Relaxed structures: MnPO4

The amount of Ti in MnPO4 was varied, by putting it in place of one Mn atom in cells of 48 and 24 atoms. In each cell the atoms and the lattice relaxed.

MnPO4 (Pnma), spin-polarized, not the ground state, relaxed in r2SCAN:
{"group": "Pnma", "cell": {"a": 9.687, "b": 5.942, "c": 4.814}, "sites": [["Mn", "4c", 0.2133, 0.75, 0.9201], ["O", "4c", 0.0571, 0.75, 0.1466], ["O", "4c", 0.1231, 0.25, 0.2175], ["O", "8d", 0.1688, 0.0477, 0.7574], ["P", "4c", 0.0988, 0.25, 0.9035]]}

MnPO4 (Pnma), spin-polarized, not the ground state, relaxed in PBEsol:
{"group": "Pnma", "cell": {"a": 9.72, "b": 5.928, "c": 4.824}, "sites": [["Mn", "4c", 0.2137, 0.75, 0.927], ["O", "4c", 0.0554, 0.75, 0.143], ["O", "4c", 0.1233, 0.25, 0.2267], ["O", "8d", 0.1716, 0.047, 0.7643], ["P", "4c", 0.1004, 0.25, 0.9115]]}

MnPO4 (Pnma), spin-polarized, not the ground state, relaxed in r2SCAN+rVV10:
{"group": "Pnma", "cell": {"a": 9.602, "b": 5.895, "c": 4.761}, "sites": [["Mn", "4c", 0.2159, 0.75, 0.917], ["O", "4c", 0.0622, 0.75, 0.1563], ["O", "4c", 0.1201, 0.25, 0.2098], ["O", "8d", 0.1655, 0.0459, 0.7447], ["P", "4c", 0.0951, 0.25, 0.8926]]}

Ti substituting for Mn in MnPO4 (Pnma), 12.5% Ti, spin-polarized, not the ground state, relaxed in r2SCAN:
48
Lattice="0.0033 5.9381 4.828 0.0033 -5.9381 4.828 9.7166 0 0.0066" pbc="T T T"
O 3.222 -0.282 1.239
O 8.112 -0.273 1.226
O 6.02 1.432 1.37
O 5.408 -1.485 1.717
P 3.904 -1.485 1.943
Mn 2.771 1.476 2.034
Mn 6.945 -1.485 2.834
P 5.792 1.508 2.873
O 4.294 1.483 3.15
O 3.657 -1.485 3.454
O 6.45 2.802 3.468
O 1.648 2.687 3.645
O 6.535 -3.361 3.658
O 1.621 -3.247 3.657
O 1.621 0.278 3.657
O 6.535 0.392 3.658
O 8.561 -1.485 3.867
O 8.455 4.454 3.86
O 9.166 -4.473 4.111
O 9.166 1.504 4.111
P 0.957 -4.462 4.352
Mn 2.081 -1.485 4.445
P 0.957 1.493 4.352
Mn 2.108 4.454 4.44
Mn 7.604 -4.516 5.166
Mn 7.604 1.547 5.166
P 8.82 -1.485 5.349
P 8.787 4.454 5.361
O 0.578 4.454 5.54
O 0.593 -1.485 5.623
O 1.194 -4.463 5.865
O 1.194 1.494 5.865
O 3.226 -2.694 6.052
O 8.086 -2.653 6.099
O 3.226 -0.276 6.052
O 8.086 -0.316 6.099
O 8.115 3.243 6.054
O 3.226 3.251 6.067
O 6.023 1.537 6.198
O 5.409 -1.485 6.478
P 3.889 -1.485 6.743
Mn 2.774 1.493 6.862
Ti 7.045 -1.485 7.44
P 5.796 1.461 7.701
O 4.297 1.486 7.978
O 3.69 -1.485 8.256
O 6.454 0.167 8.296
O 1.652 0.282 8.473

Ti substituting for Mn in MnPO4 (Pnma), 12.5% Ti, spin-polarized, not the ground state, relaxed in PBEsol:
48
Lattice="-0.0003 5.9326 4.8408 -0.0003 -5.9326 4.8408 9.7517 0 -0.0005" pbc="T T T"
O 8.108 -0.27 1.187
O 3.213 -0.278 1.283
O 6.047 1.431 1.313
O 5.415 -1.483 1.753
P 3.899 -1.483 1.995
Mn 2.783 1.476 2.07
Mn 6.96 -1.483 2.808
P 5.834 1.498 2.827
O 4.333 1.48 3.13
O 6.513 2.782 3.436
O 3.668 -1.483 3.515
O 6.583 -3.332 3.607
O 6.583 0.366 3.607
O 1.654 -3.241 3.706
O 1.654 0.275 3.706
O 1.675 2.688 3.695
O 8.566 -1.483 3.81
O 8.477 4.449 3.821
O 9.214 -4.462 4.141
O 9.214 1.495 4.141
P 0.976 -4.457 4.408
P 0.976 1.491 4.408
Mn 2.084 -1.483 4.485
Mn 2.108 4.449 4.486
Mn 7.63 -4.511 5.14
Mn 7.63 1.545 5.14
P 8.819 -1.483 5.305
P 8.794 4.449 5.333
O 0.556 4.449 5.541
O 0.561 -1.483 5.599
O 1.2 -4.46 5.929
O 1.2 1.493 5.929
O 8.108 3.236 6.028
O 3.203 -2.694 6.11
O 8.077 -2.654 6.06
O 3.203 -0.273 6.11
O 8.077 -0.312 6.06
O 3.213 3.244 6.124
O 6.046 1.535 6.154
O 5.401 -1.483 6.527
P 3.875 -1.483 6.809
Mn 2.783 1.49 6.911
Ti 7.067 -1.483 7.416
P 5.834 1.469 7.668
O 4.333 1.486 7.97
O 3.692 -1.483 8.33
O 6.513 0.184 8.276
O 1.675 0.278 8.536

Ti substituting for Mn in MnPO4 (Pnma), 25% Ti, spin-polarized, not the ground state, relaxed in r2SCAN:
24
Lattice="0.0046 0 -4.8666 0 -5.9346 0 -9.7938 0 0.0093" pbc="T T T"
Mn -2.168 -4.451 -4.603
P -0.932 -1.484 -4.276
O -9.228 -1.484 -4.125
O -8.541 -4.451 -3.816
O -3.833 -4.451 -3.556
O -6.522 -2.689 -3.595
O -6.522 -0.278 -3.595
O -1.637 -2.65 -3.514
O -1.637 -0.317 -3.514
O -4.339 -1.484 -3.135
P -5.871 -1.484 -2.892
Mn -6.989 -4.451 -2.786
Ti -2.709 -1.484 -2.204
P -3.993 -4.451 -2.061
O -5.468 -4.451 -1.667
O -3.26 -5.676 -1.396
O -3.26 -3.226 -1.396
O -6.069 -1.484 -1.382
O -8.098 -5.653 -1.164
O -8.098 -3.248 -1.164
O -1.348 -1.484 -0.879
O -0.489 -4.451 -0.724
P -8.793 -4.451 -0.465
Mn -7.665 -1.484 -0.379

Ti substituting for Mn in MnPO4 (Pnma), 25% Ti, spin-polarized, not the ground state, relaxed in PBEsol:
24
Lattice="0.002 0 -4.8747 0 -5.933 0 -9.8117 0 0.0041" pbc="T T T"
Mn -2.165 -4.45 -4.63
P -0.951 -1.483 -4.339
O -9.262 -1.483 -4.146
O -8.573 -4.45 -3.775
O -3.801 -4.45 -3.602
O -6.565 -2.692 -3.575
O -1.674 -2.655 -3.581
O -6.565 -0.274 -3.575
O -1.674 -0.311 -3.581
O -4.368 -1.483 -3.116
P -5.908 -1.483 -2.863
Mn -7.01 -4.45 -2.761
Ti -2.713 -1.483 -2.25
P -3.968 -4.45 -2.094
O -5.448 -4.45 -1.701
O -3.226 -5.674 -1.421
O -3.226 -3.226 -1.421
O -6.093 -1.483 -1.345
O -8.104 -5.655 -1.13
O -8.104 -3.244 -1.13
O -1.331 -1.483 -0.947
O -0.495 -4.45 -0.694
P -8.804 -4.45 -0.424
Mn -7.685 -1.483 -0.349

Ti substituting for Mn in MnPO4 (Pnma), 25% Ti, spin-polarized, not the ground state, relaxed in r2SCAN+rVV10:
24
Lattice="0.007 0 -4.8197 0 -5.8839 0 -9.7154 0 0.014" pbc="T T T"
Mn -2.15 -4.413 -4.513
P -0.881 -1.471 -4.179
O -9.097 -1.471 -4.034
O -8.502 -4.413 -3.817
O -6.444 -2.677 -3.62
O -6.444 -0.265 -3.62
O -3.823 -4.413 -3.485
O -1.583 -2.641 -3.42
O -1.583 -0.301 -3.42
O -4.263 -1.471 -3.15
P -5.793 -1.471 -2.916
Mn -6.957 -4.413 -2.777
Ti -2.677 -1.471 -2.136
P -3.994 -4.413 -1.991
O -5.471 -4.413 -1.61
O -5.997 -1.471 -1.406
O -3.263 -5.639 -1.325
O -3.263 -3.187 -1.325
O -8.067 -5.617 -1.213
O -8.067 -3.209 -1.213
O -0.533 -4.413 -0.772
O -1.307 -1.471 -0.825
P -8.759 -4.413 -0.513
Mn -7.581 -1.471 -0.389
